Relaxed structures: KrF2

Hydrostatic pressure was applied to KrF2. The atoms and the lattice relaxed at each pressure.

KrF2 (I4/mmm), unstable to distortion according to a learned potential, relaxed in rVV10 (our DFT code):
{"group": "I4/mmm", "cell": {"a": 4.097, "c": 6.53}, "sites": [["F", "4e", 0, 0, 0.2985], ["Kr", "2a", 0, 0, 0]]}

KrF2 (I4/mmm), unstable to distortion according to a learned potential, relaxed in r2SCAN+D3(BJ) (our DFT code):
{"group": "I4/mmm", "cell": {"a": 4.109, "c": 6.494}, "sites": [["F", "4e", 0, 0, 0.2929], ["Kr", "2a", 0, 0, 0]]}

KrF2 (I4/mmm), unstable to distortion according to a learned potential, relaxed in vdW-DF2 (VASP):
{"group": "I4/mmm", "cell": {"a": 4.17, "c": 6.646}, "sites": [["F", "4e", 0, 0, 0.3], ["Kr", "2a", 0, 0, 0]]}

KrF2 (I4/mmm), unstable to distortion according to a learned potential, relaxed in LDA (GPAW):
{"group": "I4/mmm", "cell": {"a": 3.878, "c": 6.308}, "sites": [["F", "4e", 0, 0, 0.3016], ["Kr", "2a", 0, 0, 0]]}

KrF2 (I4/mmm), unstable to distortion according to a learned potential, relaxed in r2SCAN+rVV10 (VASP):
{"group": "I4/mmm", "cell": {"a": 4.008, "c": 6.465}, "sites": [["F", "4e", 0, 0, 0.2958], ["Kr", "2a", 0, 0, 0]]}

KrF2 (I4/mmm), at 1 GPa, relaxed in rVV10 (our DFT code):
{"group": "I4/mmm", "cell": {"a": 4.001, "c": 6.488}, "sites": [["F", "4e", 0, 0, 0.3], ["Kr", "2a", 0, 0, 0]]}

KrF2 (I4/mmm), at 1 GPa, relaxed in r2SCAN+D3(BJ) (our DFT code):
{"group": "I4/mmm", "cell": {"a": 4.0, "c": 6.442}, "sites": [["F", "4e", 0, 0, 0.2949], ["Kr", "2a", 0, 0, 0]]}

KrF2 (I4/mmm), at 1 GPa, relaxed in vdW-DF2 (VASP):
{"group": "I4/mmm", "cell": {"a": 4.071, "c": 6.602}, "sites": [["F", "4e", 0, 0, 0.3015], ["Kr", "2a", 0, 0, 0]]}

KrF2 (I4/mmm), at 1 GPa, relaxed in LDA (GPAW):
{"group": "I4/mmm", "cell": {"a": 3.815, "c": 6.287}, "sites": [["F", "4e", 0, 0, 0.3024], ["Kr", "2a", 0, 0, 0]]}

KrF2 (I4/mmm), at 1 GPa, relaxed in r2SCAN+rVV10 (VASP):
{"group": "I4/mmm", "cell": {"a": 3.927, "c": 6.426}, "sites": [["F", "4e", 0, 0, 0.2973], ["Kr", "2a", 0, 0, 0]]}

KrF2 (I4/mmm), at 2 GPa, relaxed in rVV10 (our DFT code):
{"group": "I4/mmm", "cell": {"a": 3.932, "c": 6.456}, "sites": [["F", "4e", 0, 0, 0.3011], ["Kr", "2a", 0, 0, 0]]}

KrF2 (I4/mmm), at 2 GPa, relaxed in r2SCAN+D3(BJ) (our DFT code):
{"group": "I4/mmm", "cell": {"a": 3.924, "c": 6.406}, "sites": [["F", "4e", 0, 0, 0.2962], ["Kr", "2a", 0, 0, 0]]}

KrF2 (I4/mmm), at 2 GPa, relaxed in vdW-DF2 (VASP):
{"group": "I4/mmm", "cell": {"a": 3.999, "c": 6.569}, "sites": [["F", "4e", 0, 0, 0.3025], ["Kr", "2a", 0, 0, 0]]}

KrF2 (I4/mmm), at 2 GPa, relaxed in LDA (GPAW):
{"group": "I4/mmm", "cell": {"a": 3.767, "c": 6.268}, "sites": [["F", "4e", 0, 0, 0.303], ["Kr", "2a", 0, 0, 0]]}

KrF2 (I4/mmm), at 2 GPa, relaxed in r2SCAN+rVV10 (VASP):
{"group": "I4/mmm", "cell": {"a": 3.866, "c": 6.397}, "sites": [["F", "4e", 0, 0, 0.2983], ["Kr", "2a", 0, 0, 0]]}

KrF2 (I4/mmm), at 4 GPa, relaxed in HSE06+D3 (VASP):
{"group": "I4/mmm", "cell": {"a": 3.887, "c": 6.375}, "sites": [["F", "4e", 0, 0, 0.2935], ["Kr", "2a", 0, 0, 0]]}

KrF2 (I4/mmm), at 4 GPa, relaxed in rVV10 (our DFT code):
{"group": "I4/mmm", "cell": {"a": 3.832, "c": 6.41}, "sites": [["F", "4e", 0, 0, 0.3025], ["Kr", "2a", 0, 0, 0]]}

KrF2 (I4/mmm), at 4 GPa, relaxed in vdW-DF2 (VASP):
{"group": "I4/mmm", "cell": {"a": 3.894, "c": 6.52}, "sites": [["F", "4e", 0, 0, 0.3039], ["Kr", "2a", 0, 0, 0]]}

KrF2 (I4/mmm), at 4 GPa, relaxed in LDA (GPAW):
{"group": "I4/mmm", "cell": {"a": 3.689, "c": 6.239}, "sites": [["F", "4e", 0, 0, 0.3039], ["Kr", "2a", 0, 0, 0]]}

KrF2 (I4/mmm), at 4 GPa, relaxed in r2SCAN+rVV10 (VASP):
{"group": "I4/mmm", "cell": {"a": 3.775, "c": 6.353}, "sites": [["F", "4e", 0, 0, 0.2997], ["Kr", "2a", 0, 0, 0]]}
